Computed properties of Hf2Zr2PtAu3 (I4mm)

Hf2Zr2PtAu3 was built from HfZrAu2 (P4mm) by replacing 25% of the Au by Pt in an ordered pattern.

Method
Structure relaxed by r2SCAN in a DFT program. Relaxed separately: PBEsol and the machine-learned potential PET-OMat-S.

Computing times, on virtual CPUs of a shared AMD EPYC server
Method | k-points | One run
r2SCAN | 8×8×8 | 2 min on 1 CPU
PBEsol | 8×8×8 | 92 s on 1 CPU
r2SCAN+SOC | 8×8×8 | 3.7 min on 2 CPUs
PET-OMat-S | n/a | under 1 s on 1 CPU
One run is the wall time to compute the 8-atom cell from scratch, at fixed geometry with those k-points, plus any analysis of its bands, orbitals and charges, which differs between methods.

The density of states is a broadened average over interpolated bands, and can be 20% or more from the value at the Fermi level itself.

Structure
{"space_group": "I4mm (No. 107)", "abc_angstrom": [4.961, 4.961, 12.576], "angles": [90, 90, 90], "sites": [["Zr", "4b", 0, 0.5, 0.1516], ["Hf", "2a", 0, 0, 0.0011], ["Hf", "2a", 0, 0, 0.4968], ["Pt", "2a", 0, 0, 0.255], ["Au", "2a", 0, 0, 0.7632], ["Au", "4b", 0, 0.5, 0.3901]]}

Stability
At 0 K, PBEsol finds no imaginary vibration at the zone centre.

Properties
Property | Method and value
Formation energy (eV/atom) | r2SCAN gives −0.683, PBEsol gives −0.652, PET-OMat-S gives −0.640
Volume per atom (Å³) | r2SCAN gives 19.35, PBEsol gives 18.84, PET-OMat-S gives 19.57
Bulk modulus (GPa) | r2SCAN gives 148, PBEsol gives 154, PET-OMat-S gives 133
Density of states within 0.4 eV of E_F (states/eV per atom) | r2SCAN gives 0.54, PBEsol gives 0.57
Shear modulus (GPa) | r2SCAN gives 64, PBEsol gives 68, PET-OMat-S gives 62
Debye temperature from elasticity (K) | r2SCAN gives 264, PBEsol gives 270, PET-OMat-S gives 258

It has no band gap in r2SCAN.